Relaxed structures: SrCaNCl

Biaxial strain was applied to SrCaNCl in the (0001) plane. Positive strain is tensile. The atoms and the rest of the lattice relaxed, so that the only stress is the imposed one.

SrCaNCl (R3m), +1.2% biaxial strain in the (0001) plane, relaxed in PBE:
{"group": "R3m", "cell": {"a": 3.829, "c": 20.527}, "sites": [["Ca", "3a", 0, 0, 0.2292], ["Cl", "3a", 0, 0, 0.9958], ["N", "3a", 0, 0, 0.5041], ["Sr", "3a", 0, 0, 0.7709]]}

SrCaNCl (R3m), +2.4% biaxial strain in the (0001) plane, relaxed in PBE:
{"group": "R3m", "cell": {"a": 3.874, "c": 20.399}, "sites": [["Ca", "3a", 0, 0, 0.7709], ["Cl", "3a", 0, 0, 0.0041], ["N", "3a", 0, 0, 0.4959], ["Sr", "3a", 0, 0, 0.2291]]}

SrCaNCl (R3m), +3.6% biaxial strain in the (0001) plane, relaxed in PBE:
{"group": "R3m", "cell": {"a": 3.92, "c": 20.27}, "sites": [["Ca", "3a", 0, 0, 0.7709], ["Cl", "3a", 0, 0, 0.004], ["N", "3a", 0, 0, 0.496], ["Sr", "3a", 0, 0, 0.2291]]}

SrCaNCl (R3m), +3.6% biaxial strain in the (0001) plane, other dimensions held, relaxed in PBE:
{"group": "R3m", "cell": {"a": 3.92, "c": 20.657}, "sites": [["Ca", "3a", 0, 0, 0.7715], ["Cl", "3a", 0, 0, 0.0038], ["N", "3a", 0, 0, 0.4961], ["Sr", "3a", 0, 0, 0.2286]]}
